Crystal record: YGa5N6 (P-3m1)

This crystal was modelled from YSc5N6 (P-3m1; itself made from ScN by substitution) by replacing Sc by Ga.

We optimised the atoms and lattice with plane-wave r2SCAN in VASP, keeping the symmetry. We then ran the hybrid HSE06 (VASP) on the result. For comparison we relaxed it with PBEsol (VASP) and the machine-learned potential PET-OMAD-S.

Computing times, on virtual CPUs of a shared AMD EPYC server
Method | k-points | One run
r2SCAN (VASP) | 11×11×2 | 4.7 min on 2 CPUs
PBEsol (VASP) | 11×11×2 | 4.6 min on 1 CPU
revTPSS (VASP) | 11×11×2 | 11 min on 2 CPUs
HSE06 (VASP) | 6×6×1 | 13 min on 8 CPUs
PET-OMAD-S | n/a | under 1 s on 1 CPU
One run is the wall time to compute the 12-atom cell from scratch, at fixed geometry with those k-points, plus any analysis of its bands, orbitals and charges, which differs between methods.

The crystal is trigonal (P-3m1). Its primitive cell in POSCAR format:
YGa5N6
1.0
3.086 0 0
-1.543 2.6725 0
0 0 14.9528
N Ga Y
6 5 1
Direct
0.3333 0.6667 0.9017
0 0 0.7423
0.6667 0.3333 0.5807
0.3333 0.6667 0.4193
0 0 0.2577
0.6667 0.3333 0.0983
0.6667 0.3333 0.8234
0.3333 0.6667 0.6615
0 0 0.5
0.6667 0.3333 0.3385
0.3333 0.6667 0.1766
0 0 0

Y has 6 N at 2.31 Å; Ga has 6 N at 2.13 to 2.16 Å.

Property | Method and value
Band gap (eV) | r2SCAN gives 1.00, HSE06 gives 1.71, PBEsol gives 0.51
Formation energy (eV/atom) | r2SCAN gives −0.409, PBEsol gives −0.382, PET-OMAD-S gives −0.376
Volume per atom (Å³) | r2SCAN gives 10.28, PBEsol gives 10.23, PET-OMAD-S gives 10.23
Bulk modulus (GPa) | PET-OMAD-S gives 197
Harmonic-mean electron mass (m_e) | r2SCAN gives 0.281, PBEsol gives 0.247
Harmonic-mean hole mass (m_e) | r2SCAN gives 0.97

In r2SCAN the gap is indirect; the valence edge is mainly N p; the conduction edge is mainly Ga s and Y d. Local-orbital LDA in the program CP2K disagrees on the formation energy, giving −0.569 eV/atom.

At 0 K, PET-OMAD-S finds no imaginary vibration in a supercell of 48 atoms.